Relaxed structures: NiNb2S4Se2

In a sheet of NiNb2S4Se2, one S atom in 12 (next to 3 Nb) was replaced by Sb or Te. All runs used one cell of 27 atoms, in which the atoms and the in-plane lattice relaxed.

A sheet of NiNb2S4Se2, relaxed in r2SCAN:
27
Lattice="1.813 -9.8428 0 7.9314 6.5493 0 0 0 16.4378" pbc="T T F"
S 2.548 -6.315 6.516
S 1.944 -3.034 6.516
S 1.34 0.247 6.516
Se 7.944 -3.625 6.797
Se 7.34 -0.344 6.797
Se 6.736 2.937 6.797
S 5.471 -5.777 6.944
S 4.867 -2.496 6.944
S 4.262 0.785 6.944
Nb 4.145 -7.717 7.794
Nb 3.541 -4.436 7.794
Nb 2.937 -1.155 7.794
Ni 1.209 -6.562 8.219
Ni 0.604 -3.281 8.219
Ni 0 0 8.219
Nb 6.808 -2.138 8.644
Nb 6.203 1.143 8.644
Nb 5.599 4.424 8.644
S 5.482 -4.079 9.494
S 4.878 -0.798 9.494
S 4.273 2.483 9.494
Se 3.009 -6.23 9.641
Se 2.404 -2.949 9.641
Se 1.8 0.332 9.641
S 8.405 -3.54 9.922
S 7.801 -0.259 9.922
S 7.196 3.022 9.922

A sheet of NiNb2S4Se2, relaxed in PBEsol:
27
Lattice="1.777 -9.6477 0 7.7805 6.4206 0 0 0 16.4378" pbc="T T F"
S 2.484 -6.192 6.493
S 1.892 -2.977 6.493
S 1.3 0.239 6.493
Se 7.797 -3.551 6.763
Se 7.205 -0.335 6.763
Se 6.613 2.88 6.763
S 5.369 -5.661 6.967
S 4.776 -2.445 6.967
S 4.184 0.771 6.967
Nb 4.03 -7.57 7.812
Nb 3.438 -4.354 7.812
Nb 2.846 -1.138 7.812
Ni 1.185 -6.432 8.219
Ni 0.592 -3.216 8.219
Ni 0 0 8.219
Nb 6.712 -2.089 8.626
Nb 6.12 1.127 8.626
Nb 5.527 4.343 8.626
S 5.374 -3.998 9.471
S 4.781 -0.782 9.471
S 4.189 2.434 9.471
Se 2.945 -6.108 9.675
Se 2.353 -2.892 9.675
Se 1.76 0.324 9.675
S 8.258 -3.466 9.945
S 7.666 -0.251 9.945
S 7.073 2.965 9.945

A sheet of NiNb2S4Se2, relaxed in HSE06:
27
Lattice="1.8023 -9.785 0 7.9158 6.5165 0 0 0 16.4378" pbc="T T F"
S 2.549 -6.275 6.517
S 1.948 -3.014 6.517
S 1.347 0.248 6.517
Se 7.909 -3.602 6.809
Se 7.308 -0.34 6.809
Se 6.707 2.922 6.809
S 5.459 -5.739 6.963
S 4.858 -2.477 6.963
S 4.258 0.784 6.963
Nb 4.136 -7.669 7.791
Nb 3.535 -4.407 7.791
Nb 2.934 -1.146 7.791
Ni 1.202 -6.523 8.219
Ni 0.601 -3.262 8.219
Ni 0 0 8.219
Nb 6.784 -2.123 8.646
Nb 6.183 1.139 8.646
Nb 5.583 4.401 8.646
S 5.461 -4.053 9.475
S 4.86 -0.791 9.475
S 4.259 2.471 9.475
Se 3.011 -6.19 9.629
Se 2.41 -2.928 9.629
Se 1.81 0.333 9.629
S 8.371 -3.517 9.921
S 7.77 -0.255 9.921
S 7.169 3.007 9.921

A sheet of NiNb2S4Se2, relaxed in HISS:
27
Lattice="1.8092 -9.8225 0 7.9387 6.5401 0 0 0 16.4378" pbc="T T F"
S 2.559 -6.299 6.531
S 1.956 -3.025 6.531
S 1.353 0.249 6.531
Se 7.917 -3.62 6.846
Se 7.314 -0.345 6.846
Se 6.711 2.929 6.846
S 5.48 -5.761 6.96
S 4.877 -2.487 6.96
S 4.274 0.787 6.96
Nb 4.171 -7.695 7.775
Nb 3.568 -4.421 7.775
Nb 2.965 -1.146 7.775
Ni 1.206 -6.548 8.219
Ni 0.603 -3.274 8.219
Ni 0 0 8.219
Nb 6.783 -2.136 8.663
Nb 6.18 1.138 8.663
Nb 5.577 4.412 8.663
S 5.474 -4.07 9.478
S 4.871 -0.795 9.478
S 4.268 2.479 9.478
Se 3.037 -6.211 9.592
Se 2.434 -2.937 9.592
Se 1.83 0.337 9.592
S 8.395 -3.532 9.907
S 7.791 -0.257 9.907
S 7.188 3.017 9.907

Sb substituting for S (next to 3 Nb) in a sheet of NiNb2S4Se2, 1 in 12, relaxed in r2SCAN (doubtful: the result may have an error that comes from the set-up or the analysis):
27
Lattice="1.8161 -9.8598 0 7.8169 6.537 0 0 0 16.4378" pbc="T T F"
S 2.575 -6.331 6.468
S 1.84 -3.059 6.544
S 1.361 0.26 6.468
Se 7.913 -3.61 6.742
Se 7.319 -0.381 6.742
Se 6.555 2.906 6.757
S 5.435 -5.773 6.911
S 4.772 -2.519 6.897
S 4.232 0.758 6.911
Nb 4.193 -7.723 7.716
Nb 3.474 -4.436 7.793
Nb 2.876 -1.191 7.793
Ni 1.864 -9.806 8.185
Ni 1.275 -6.606 8.185
Ni 8.299 3.228 8.236
Nb 6.769 -2.151 8.58
Nb 6.138 1.056 8.564
Nb 5.506 4.487 8.564
S 5.407 -4.054 9.49
S 4.819 -0.858 9.49
Se 3.104 -6.253 9.634
Se 2.283 -2.978 9.643
Se 1.884 0.375 9.634
S 8.34 -3.545 9.883
S 7.74 -0.289 9.883
S 6.906 2.971 9.967
Sb 4.168 2.467 10.231

Sb substituting for S (next to 3 Nb) in a sheet of NiNb2S4Se2, 1 in 12, relaxed in PBEsol (doubtful: the result may have an error that comes from the set-up or the analysis):
27
Lattice="1.7838 -9.6845 0 7.6606 6.4176 0 0 0 16.4378" pbc="T T F"
S 2.511 -6.23 6.455
S 1.785 -3.009 6.51
S 1.316 0.259 6.455
Se 7.767 -3.547 6.728
Se 7.183 -0.375 6.728
Se 6.414 2.85 6.72
S 5.334 -5.664 6.904
S 4.688 -2.474 6.925
S 4.155 0.736 6.904
Nb 4.104 -7.588 7.727
Nb 3.374 -4.362 7.799
Nb 2.788 -1.179 7.799
Ni 1.832 -9.613 8.2
Ni 1.26 -6.506 8.2
Ni 8.133 3.167 8.226
Nb 6.042 1.044 8.546
Nb 5.423 4.406 8.546
Nb 6.665 -2.11 8.584
S 5.291 -3.996 9.475
S 4.709 -0.838 9.475
Se 3.058 -6.133 9.665
Se 2.237 -2.926 9.66
Se 1.862 0.364 9.665
S 8.187 -3.489 9.915
S 7.595 -0.279 9.915
S 6.8 2.921 9.974
Sb 4.049 2.415 10.211

Sb substituting for S (next to 3 Nb) in a sheet of NiNb2S4Se2, 1 in 12, relaxed in HSE06 (doubtful: the result may have an error that comes from the set-up or the analysis):
27
Lattice="1.8069 -9.8098 0 7.7756 6.5035 0 0 0 16.4378" pbc="T T F"
S 2.573 -6.305 6.478
S 1.362 0.268 6.478
S 1.831 -3.044 6.553
Se 7.87 -3.591 6.737
Se 7.278 -0.38 6.737
Se 6.521 2.892 6.764
S 5.407 -5.734 6.917
S 4.738 -2.508 6.912
S 4.214 0.744 6.917
Nb 4.191 -7.68 7.721
Nb 3.448 -4.415 7.801
Nb 2.854 -1.186 7.801
Ni 1.851 -9.764 8.191
Ni 1.262 -6.567 8.191
Ni 8.257 3.211 8.245
Nb 6.732 -2.141 8.56
Nb 6.107 1.041 8.553
Nb 5.474 4.473 8.553
S 5.377 -4.03 9.464
S 4.793 -0.859 9.464
Se 3.095 -6.218 9.629
Se 2.292 -2.959 9.643
Se 1.881 0.373 9.629
S 8.272 -3.527 9.881
S 7.677 -0.297 9.881
S 6.842 2.951 9.983
Sb 4.18 2.46 10.228

Sb substituting for S (next to 3 Nb) in a sheet of NiNb2S4Se2, 1 in 12, relaxed in HISS (doubtful: the result may have an error that comes from the set-up or the analysis):
27
Lattice="1.822 -9.8918 0 7.7805 6.5468 0 0 0 16.4378" pbc="T T F"
S 2.583 -6.362 6.482
S 1.361 0.271 6.482
S 1.823 -3.073 6.569
Se 7.871 -3.647 6.756
Se 7.27 -0.382 6.756
Se 6.489 2.9 6.82
S 4.742 -2.536 6.886
S 5.414 -5.808 6.954
S 4.204 0.761 6.954
Nb 4.19 -7.751 7.724
Nb 3.47 -4.458 7.775
Nb 2.868 -1.193 7.775
Ni 1.261 -6.596 8.183
Ni 0.043 0.018 8.183
Ni 8.262 3.226 8.249
Nb 6.727 -2.17 8.559
Nb 6.106 1.036 8.585
Nb 5.468 4.505 8.585
S 5.395 -4.058 9.411
S 4.81 -0.88 9.411
Se 3.107 -6.273 9.589
Se 2.319 -2.982 9.598
Se 1.883 0.373 9.589
S 8.286 -3.558 9.858
S 7.69 -0.317 9.858
S 6.857 2.968 10.014
Sb 4.334 2.503 10.307

Te substituting for S (next to 3 Nb) in a sheet of NiNb2S4Se2, 1 in 12, relaxed in r2SCAN:
27
Lattice="1.8181 -9.8703 0 7.9891 6.5741 0 0 0 16.4378" pbc="T T F"
S 2.563 -6.314 6.492
S 1.99 -3.035 6.481
S 1.357 0.233 6.492
Se 7.984 -3.628 6.738
Se 7.38 -0.346 6.738
Se 6.792 2.952 6.79
S 4.892 -2.501 6.927
S 5.508 -5.833 7.04
S 4.28 0.832 7.04
Nb 4.097 -7.75 7.803
Nb 3.568 -4.439 7.783
Nb 2.964 -1.161 7.783
Ni 0.637 -3.284 8.182
Ni 9.179 0.012 8.168
Ni 7.975 6.549 8.168
Nb 6.86 -2.138 8.589
Nb 6.311 1.125 8.626
Nb 5.691 4.488 8.626
S 5.534 -4.053 9.48
S 4.939 -0.821 9.48
Se 2.967 -6.233 9.619
Se 2.435 -2.953 9.616
Se 1.763 0.301 9.619
S 8.463 -3.517 9.888
S 7.866 -0.278 9.888
S 7.281 3.042 9.868
Te 4.205 2.475 9.983

Te substituting for S (next to 3 Nb) in a sheet of NiNb2S4Se2, 1 in 12, relaxed in PBEsol:
27
Lattice="1.7843 -9.687 0 7.8319 6.4504 0 0 0 16.4378" pbc="T T F"
S 2.497 -6.201 6.47
S 1.933 -2.982 6.458
S 1.313 0.226 6.47
Se 7.835 -3.56 6.71
Se 7.242 -0.34 6.71
Se 6.657 2.895 6.76
S 4.797 -2.455 6.958
S 5.405 -5.722 7.054
S 4.201 0.815 7.054
Nb 3.991 -7.611 7.805
Nb 3.466 -4.362 7.798
Nb 2.874 -1.147 7.798
Ni 0.621 -3.224 8.181
Ni 8.999 0.017 8.172
Ni 7.82 6.42 8.172
Nb 6.766 -2.092 8.574
Nb 6.216 1.106 8.608
Nb 5.607 4.41 8.608
S 5.424 -3.98 9.457
S 4.84 -0.807 9.457
Se 2.374 -2.901 9.648
Se 2.918 -6.121 9.65
Se 1.735 0.301 9.65
S 8.315 -3.449 9.916
S 7.73 -0.272 9.916
S 7.148 2.986 9.891
Te 4.117 2.428 9.963

Te substituting for S (next to 3 Nb) in a sheet of NiNb2S4Se2, 1 in 12, relaxed in HSE06:
27
Lattice="1.8059 -9.8044 0 7.9784 6.5381 0 0 0 16.4378" pbc="T T F"
S 2.564 -6.263 6.495
S 1.998 -3.011 6.489
S 1.368 0.229 6.495
Se 7.952 -3.598 6.746
Se 7.353 -0.341 6.746
Se 6.773 2.937 6.798
S 4.887 -2.479 6.949
S 5.494 -5.79 7.056
S 4.275 0.832 7.056
Nb 4.082 -7.696 7.801
Nb 3.564 -4.407 7.787
Nb 2.964 -1.149 7.787
Ni 0.634 -3.262 8.187
Ni 9.161 0.014 8.168
Ni 7.963 6.519 8.168
Nb 6.837 -2.12 8.592
Nb 6.297 1.122 8.624
Nb 5.682 4.463 8.624
S 5.517 -4.027 9.466
S 4.924 -0.808 9.466
Se 2.962 -6.188 9.611
Se 2.44 -2.93 9.612
Se 1.766 0.301 9.611
S 8.431 -3.488 9.886
S 7.839 -0.273 9.886
Te 4.192 2.462 9.931
S 7.255 3.026 9.872

Te substituting for S (next to 3 Nb) in a sheet of NiNb2S4Se2, 1 in 12, relaxed in HISS:
27
Lattice="1.8111 -9.8323 0 7.9871 6.5541 0 0 0 16.4378" pbc="T T F"
S 2.574 -6.279 6.507
S 1.998 -3.021 6.507
S 1.375 0.229 6.507
Se 7.958 -3.615 6.774
Se 7.355 -0.342 6.774
Se 6.765 2.94 6.836
S 4.895 -2.487 6.93
S 5.508 -5.809 7.058
S 4.284 0.835 7.058
Nb 4.11 -7.715 7.793
Nb 3.589 -4.417 7.772
Nb 2.987 -1.149 7.772
Ni 0.633 -3.272 8.196
Ni 9.174 0.017 8.165
Ni 7.974 6.53 8.165
Nb 6.827 -2.131 8.598
Nb 6.288 1.121 8.644
Nb 5.671 4.47 8.644
S 5.523 -4.036 9.457
S 4.93 -0.816 9.457
Se 2.971 -6.202 9.582
Se 2.46 -2.935 9.583
Se 1.773 0.299 9.582
S 8.443 -3.498 9.871
S 7.85 -0.278 9.871
Te 4.191 2.466 9.936
S 7.259 3.031 9.872
